Ba2Pt5Au5 (Pmmm)

The starting structure is a calculated one from the Alexandria database (agm005656727).

Our DFT code relaxed the cell in r2SCAN, with our DFT code's soft PAW datasets, plane waves to 500 eV, Gaussian smearing of 0.1 eV. A copy was also relaxed with PBEsol (our DFT code), the machine-learned potential PET-OMat-S and the hybrid HSE06 (our DFT code).

Computing times, on virtual CPUs of a shared AMD EPYC server
Method | k-points | One run
r2SCAN (our DFT code) | 7×5×3 | 96 s on 1 CPU
r2SCAN (VASP) | 7×5×3 | not given
PBEsol (our DFT code) | 7×5×3 | 63 s on 1 CPU
TM (VASP) | 7×5×3 | not given
r2SCAN+SOC (our DFT code) | 7×5×3 | 80 s on 2 CPUs
HSE06 (our DFT code) | 7×5×3 | 39 s on 8 CPUs
PET-OMat-S | n/a | under 1 s on 1 CPU
One run is the wall time to compute the 12-atom cell from scratch, at fixed geometry with those k-points, plus any analysis of its bands, orbitals and charges, which differs between methods.

HSE06 tends to make a metal's bands too wide and its moments too large, so a GGA is often nearer to measurement. The density of states is a broadened average over interpolated bands, and can be 20% or more from the value at the Fermi level itself.

data_Ba2Pt5Au5
_symmetry_space_group_name_H-M 'Pmmm'
_symmetry_Int_Tables_number 47
_cell_length_a 4.47
_cell_length_b 5.63
_cell_length_c 9.83
_cell_angle_alpha 90
_cell_angle_beta 90
_cell_angle_gamma 90
loop_
_atom_site_label
_atom_site_fract_x
_atom_site_fract_y
_atom_site_fract_z
Ba1 0 0 0
Ba2 0 0.5 0.5
Pt1 0.5 0 0.5
Pt2 0.5 0.2499 0.2532
Au1 0.5 0.5 0
Au2 0 0 0.3328
Au3 0 0.5 0.1753

Method | Formation energy (eV/atom) | Bulk modulus (GPa) | Density of states within 0.4 eV of E_F (states/eV per atom) | Shear modulus (GPa)
r2SCAN | −0.565 | n/a | 0.43 | n/a
PBEsol | −0.482 | 140 | 0.48 | 56
PET-OMat-S | −0.506 | 110 | n/a | 41
HSE06 | −0.551 | 123 | 0.31 | 51

At 0 K, PBEsol finds no imaginary vibration at the zone centre.